Relaxed structures: Ga5P2As3

Films of Ga5P2As3 with (100) faces were cut to different thicknesses. Each has the bulk's composition, and bare surfaces. Indices refer to the conventional cell of the ordered crystal (Imm2). On the cubic axes of the simpler crystal in which P and As aren't told apart, (100) is of the type {110}. The in-plane lattice was held at the bulk's, and all atoms relaxed.

The (100) surface of Ga5P2As3 (Imm2), 3.9 Å film, relaxed in r2SCAN (VASP):
20
Lattice="5.5766 0 0 0 19.7246 0 0 0 14.9711" pbc="T T F"
As 3.969 0 6.116
As 3.977 3.998 6.189
As 3.977 15.726 6.189
P 3.972 7.929 6.464
P 3.972 11.796 6.464
Ga 2.975 1.984 7.095
Ga 2.975 17.741 7.095
Ga 3.009 5.961 7.242
Ga 3.009 13.764 7.242
Ga 3.019 9.862 7.338
Ga 0.231 0 7.634
Ga 0.221 3.901 7.729
Ga 0.221 15.823 7.729
Ga 0.186 7.878 7.876
Ga 0.186 11.846 7.876
P 1.184 1.933 8.507
P 1.184 17.791 8.507
As 1.189 5.864 8.782
As 1.189 13.86 8.782
As 1.18 9.862 8.855

The (100) surface of Ga5P2As3 (Imm2), 5.9 Å film, relaxed in r2SCAN (VASP):
30
Lattice="5.5766 0 0 0 19.7246 0 0 0 16.9418" pbc="T T F"
As 4.206 3.952 6.236
As 4.206 15.773 6.236
As 4.193 0 6.257
P 4.187 7.919 6.335
P 4.187 11.805 6.335
Ga 3.02 5.976 6.84
Ga 3.023 9.862 6.843
Ga 3.02 13.748 6.84
Ga 2.948 1.983 6.87
Ga 2.948 17.741 6.87
Ga 5.389 0 8.471
P 1.205 1.956 8.471
Ga 5.359 3.883 8.471
As 1.196 5.913 8.471
Ga 5.291 7.891 8.471
As 1.195 9.862 8.471
Ga 5.291 11.833 8.471
As 1.196 13.811 8.471
Ga 5.359 15.842 8.471
P 1.205 17.769 8.471
Ga 2.948 1.983 10.072
Ga 3.02 5.976 10.102
Ga 3.023 9.862 10.098
Ga 3.02 13.748 10.102
Ga 2.948 17.741 10.072
P 4.187 7.919 10.607
P 4.187 11.805 10.607
As 4.193 0 10.685
As 4.206 3.952 10.706
As 4.206 15.773 10.706

The (100) surface of Ga5P2As3 (Imm2), 7.9 Å film, relaxed in r2SCAN (VASP):
40
Lattice="5.5766 0 0 0 19.7246 0 0 0 18.9125" pbc="T T F"
As 4.188 0 6.19
As 4.204 3.968 6.195
As 4.204 15.756 6.195
P 4.202 7.932 6.372
P 4.202 11.792 6.372
Ga 3.011 1.989 6.928
Ga 3.073 5.985 6.936
Ga 3.073 13.74 6.936
Ga 3.011 17.736 6.928
Ga 3.066 9.862 6.984
Ga 5.487 0 8.294
Ga 5.461 3.892 8.322
Ga 5.461 15.833 8.322
Ga 5.381 7.89 8.421
Ga 5.381 11.835 8.421
P 1.26 1.957 8.473
As 1.262 5.918 8.527
As 1.262 13.807 8.527
P 1.26 17.768 8.473
As 1.257 9.862 8.572
As 4.046 0 10.34
As 4.051 3.945 10.386
P 4.049 7.906 10.44
P 4.049 11.819 10.44
As 4.051 15.78 10.386
Ga 2.593 1.972 10.492
Ga 2.593 17.752 10.492
Ga 2.672 5.971 10.59
Ga 2.699 9.862 10.619
Ga 2.672 13.754 10.59
Ga 0.277 0 11.928
Ga 0.285 3.877 11.977
Ga 0.223 7.874 11.985
Ga 0.223 11.851 11.985
Ga 0.285 15.847 11.977
P 1.414 1.93 12.541
P 1.414 17.795 12.541
As 1.416 5.894 12.718
As 1.4 9.862 12.722
As 1.416 13.831 12.718
